Orthorhombic Ti4Ag3Au3 from first principles

Ti4Ag3Au3 was derived from Ti2Au3 (I4/mmm) by replacing 50% of the Au by Ag in an ordered pattern.

How was it computed?
The geometry is from r2SCAN (VASP, 450 eV cutoff) under symmetry constraints. Values from PBEsol (VASP) follow a separate relaxation.

Computing times, on virtual CPUs of a shared Intel Xeon server
Method | k-points | One run
r2SCAN (VASP) | 7×7×7 | not given
r2SCAN (GPAW) | 7×7×7 | 14 min on 8 CPUs
PBEsol (VASP) | 7×7×7 | not given
PBEsol+DMFT (w2dynamics) | 8×8×8 | not given
One run is the wall time to compute the 10-atom cell from scratch, at fixed geometry with those k-points, plus any analysis of its bands, orbitals and charges, which differs between methods. DMFT's k-points and times are for primitive cells, which can have fewer atoms, and one run covers its bands and all the iterations of its loop.

A machine-learned potential finds that this structure, once disturbed, distorts and gains at least 25 meV per atom. r2SCAN tends to overstate a metal's moments. The density of states is a broadened average over interpolated bands, and can be 20% or more from the value at the Fermi level itself. The spins were started parallel, and another order may lie lower.

Where are the atoms?
The crystal is orthorhombic (Cmmm). Its primitive cell in extended XYZ format, in Å:
10
Lattice="-3.4104 3.4104 0 -3.4111 -3.4111 0 1.7056 1.7056 7.3368" pbc="T T T"
Ti 0 0 5.829
Ti -3.411 0 5.885
Ti -1.705 1.705 1.452
Ti -1.706 -1.706 1.507
Ag 0 0 0
Ag -3.411 0 2.952
Ag -1.705 1.705 4.385
Au -3.411 0 0
Au 0 0 2.867
Au -1.706 -1.706 4.47

What does the calculation predict?
Property | Method and value
Formation energy (eV/atom) | r2SCAN gives −0.217, PBEsol gives −0.207
Spin moment per atom (μB) | r2SCAN gives 0.38, PBEsol gives 0.23
Volume per atom (Å³) | r2SCAN gives 17.07, PBEsol gives 16.53
Density of states within 0.4 eV of E_F (states/eV per atom) | r2SCAN gives 0.66, PBEsol gives 0.98

It has no band gap in r2SCAN, and the states at the Fermi level are mainly Ti d. N12 in the program VASP disagrees on the spin moment per atom, giving 0.04 μB. r2SCAN-L in the program VASP has no result, as it failed a test of convergence. The force field EAM has no result, as its cell changes shape by over a third as it relaxes. Dynamical mean-field theory (PBEsol+DMFT in w2dynamics; U = 3.7 eV and J = 0.57 eV on Ti d) describes the paramagnet at 600 K. Such results depend on U and J. The paramagnet is a Fermi liquid. It has a mass enhancement of 1.5 and no large unscreened d moment.

What is known of its stability?
At 0 K, the machine-learned potential MACE-MPA-0 finds it unstable, with imaginary vibration at the zone centre (down to 39i cm⁻¹).